Relaxed structures: La2O3

A uniaxial stress strained La2O3 along [1-100]. Positive strain is tensile. The atoms and the rest of the lattice relaxed, so that the only stress is the imposed one.

La2O3 (P-3m1), -2% uniaxial strain along [1-100], relaxed in PBE:
{"group": "C2/m", "cell": {"a": 6.689, "b": 3.995, "c": 6.218, "beta": 91.05}, "sites": [["La", "4i", 0.1729, 0.5, 0.7523], ["O", "2a", 0, 0, 0], ["O", "4i", 0.168, 0.5, 0.3551]]}

La2O3 (P-3m1), -1% uniaxial strain along [1-100], relaxed in PBE:
{"group": "C2/m", "cell": {"a": 6.757, "b": 3.968, "c": 6.202, "beta": 90.55}, "sites": [["La", "4i", 0.1699, 0.5, 0.7525], ["O", "2a", 0, 0, 0], ["O", "4i", 0.1673, 0.5, 0.3549]]}

La2O3 (P-3m1), +1% uniaxial strain along [1-100], relaxed in PBE:
{"group": "C2/m", "cell": {"a": 6.893, "b": 3.914, "c": 6.178, "beta": 90.56}, "sites": [["La", "4i", 0.1635, 0.5, 0.2475], ["O", "2a", 0, 0, 0], ["O", "4i", 0.1662, 0.5, 0.6455]]}

La2O3 (P-3m1), +2% uniaxial strain along [1-100], relaxed in PBE:
{"group": "C2/m", "cell": {"a": 6.962, "b": 3.889, "c": 6.171, "beta": 91.12}, "sites": [["La", "4i", 0.1603, 0.5, 0.2477], ["O", "2a", 0, 0, 0], ["O", "4i", 0.1658, 0.5, 0.6456]]}

La2O3 (P-3m1), +2% uniaxial strain along [1-100], other dimensions held, relaxed in PBE:
{"group": "C2/m", "cell": {"a": 6.961, "b": 3.94, "c": 6.188, "beta": 90.0}, "sites": [["La", "4i", 0.1641, 0.5, 0.7516], ["O", "2a", 0, 0, 0], ["O", "4i", 0.166, 0.5, 0.3544]]}
